Relaxed structures: Se

Biaxial strain was applied to pure Se in the (0001) plane. Positive strain is tensile. The atoms and the rest of the lattice relaxed, so that the only stress is the imposed one.

Se (P3221), -2% biaxial strain in the (0001) plane, relaxed in PBE+D3(BJ) (VASP):
{"group": "P3_221", "cell": {"a": 3.98, "c": 5.192}, "sites": [["Se", "3a", 0, 0.2526, "1/3"]]}

Se (P3221), -2% biaxial strain in the (0001) plane, relaxed in LDA (GPAW):
{"group": "P3_221", "cell": {"a": 3.85, "c": 5.189}, "sites": [["Se", "3a", 0, 0.2618, "1/3"]]}

Se (P3221), -2% biaxial strain in the (0001) plane, relaxed in r2SCAN+D3(BJ) (GPAW):
{"group": "P3_221", "cell": {"a": 4.197, "c": 5.076}, "sites": [["Se", "3a", 0, 0.2326, "1/3"]]}

Se (P3221), -1% biaxial strain in the (0001) plane, relaxed in LDA (GPAW):
{"group": "P3_221", "cell": {"a": 3.889, "c": 5.155}, "sites": [["Se", "3a", 0, 0.2597, "1/3"]]}

Se (P3221), -1% biaxial strain in the (0001) plane, relaxed in r2SCAN+D3(BJ) (GPAW):
{"group": "P3_221", "cell": {"a": 4.24, "c": 5.051}, "sites": [["Se", "3a", 0, 0.2307, "1/3"]]}

Se (P3221), +1% biaxial strain in the (0001) plane, relaxed in LDA (GPAW):
{"group": "P3_221", "cell": {"a": 3.968, "c": 5.091}, "sites": [["Se", "3a", 0, 0.2553, "1/3"]]}

Se (P3221), +1% biaxial strain in the (0001) plane, relaxed in r2SCAN+D3(BJ) (GPAW):
{"group": "P3_221", "cell": {"a": 4.325, "c": 5.004}, "sites": [["Se", "3a", 0, 0.227, "1/3"]]}

Se (P3221), +2% biaxial strain in the (0001) plane, relaxed in PBE+D3(BJ) (VASP):
{"group": "P3_221", "cell": {"a": 4.142, "c": 5.081}, "sites": [["Se", "3a", 0, 0.2438, "1/3"]]}

Se (P3221), +2% biaxial strain in the (0001) plane, relaxed in LDA (GPAW):
{"group": "P3_221", "cell": {"a": 4.007, "c": 5.061}, "sites": [["Se", "3a", 0, 0.2531, "1/3"]]}

Se (P3221), +2% biaxial strain in the (0001) plane, relaxed in r2SCAN+D3(BJ) (GPAW):
{"group": "P3_221", "cell": {"a": 4.368, "c": 4.983}, "sites": [["Se", "3a", 0, 0.2251, "1/3"]]}

Se (P3221), +2% biaxial strain in the (0001) plane, other dimensions held, relaxed in PBE+D3(BJ) (VASP):
{"group": "P3_221", "cell": {"a": 4.142, "c": 5.134}, "sites": [["Se", "3a", 0, 0.2418, "1/3"]]}

Se (P3221), +2% biaxial strain in the (0001) plane, other dimensions held, relaxed in LDA (GPAW):
{"group": "P3_221", "cell": {"a": 4.007, "c": 5.122}, "sites": [["Se", "3a", 0, 0.2506, "1/3"]]}

Se (P3221), +2% biaxial strain in the (0001) plane, other dimensions held, relaxed in r2SCAN+D3(BJ) (GPAW):
{"group": "P3_221", "cell": {"a": 4.368, "c": 5.026}, "sites": [["Se", "3a", 0, 0.2237, "1/3"]]}
